Relaxed structures: YIrSi3

In YIrSi3, every Y atom was replaced by Sc, Er or Lu. Each began in the structure of YIrSi3, and the atoms and the lattice relaxed within its symmetry.

YIrSi3 (I4mm), relaxed in PBEsol (VASP):
{"group": "I4mm", "cell": {"a": 4.156, "c": 9.749}, "sites": [["Ir", "2a", 0, 0, 0.6535], ["Si", "2a", 0, 0, 0.416], ["Si", "4b", 0, 0.5, 0.2666], ["Y", "2a", 0, 0, 0.9997]]}

YIrSi3 (I4mm), relaxed in vdW-DF3-opt1 (Quantum ESPRESSO):
{"group": "I4mm", "cell": {"a": 4.181, "c": 9.776}, "sites": [["Ir", "2a", 0, 0, 0.6538], ["Si", "2a", 0, 0, 0.4163], ["Si", "4b", 0, 0.5, 0.2662], ["Y", "2a", 0, 0, 0.9997]]}

ScIrSi3 (I4mm), relaxed in vdW-DF3-opt1 (Quantum ESPRESSO):
{"group": "I4mm", "cell": {"a": 4.077, "c": 9.799}, "sites": [["Ir", "2a", 0, 0, 0.6518], ["Sc", "2a", 0, 0, 0.9942], ["Si", "2a", 0, 0, 0.4187], ["Si", "4b", 0, 0.5, 0.2688]]}

ScIrSi3 (I4mm), relaxed in r2SCAN (VASP):
{"group": "I4mm", "cell": {"a": 4.068, "c": 9.809}, "sites": [["Ir", "2a", 0, 0, 0.6517], ["Sc", "2a", 0, 0, 0.9942], ["Si", "2a", 0, 0, 0.4186], ["Si", "4b", 0, 0.5, 0.2689]]}

ErIrSi3 (I4mm), spin-polarized, relaxed in r2SCAN (VASP):
{"group": "I4mm", "cell": {"a": 4.156, "c": 9.833}, "sites": [["Er", "2a", 0, 0, 0.9994], ["Ir", "2a", 0, 0, 0.6536], ["Si", "2a", 0, 0, 0.4168], ["Si", "4b", 0, 0.5, 0.2662]]}

LuIrSi3 (I4mm), relaxed in r2SCAN (VASP):
{"group": "I4mm", "cell": {"a": 4.127, "c": 9.777}, "sites": [["Ir", "2a", 0, 0, 0.6522], ["Lu", "2a", 0, 0, 0.9986], ["Si", "2a", 0, 0, 0.4164], ["Si", "4b", 0, 0.5, 0.2675]]}

ScIrSi3 (I4mm), held on the lattice of YIrSi3, relaxed in PBEsol (VASP):
{"group": "I4mm", "cell": {"a": 4.156, "c": 9.749}, "sites": [["Ir", "2a", 0, 0, 0.6546], ["Sc", "2a", 0, 0, 0.9931], ["Si", "2a", 0, 0, 0.4187], ["Si", "4b", 0, 0.5, 0.2679]]}

ScIrSi3 (I4mm), held on the lattice of YIrSi3, relaxed in r2SCAN (VASP):
{"group": "I4mm", "cell": {"a": 4.176, "c": 9.789}, "sites": [["Ir", "2a", 0, 0, 0.6552], ["Sc", "2a", 0, 0, 0.9922], ["Si", "2a", 0, 0, 0.4193], ["Si", "4b", 0, 0.5, 0.2678]]}
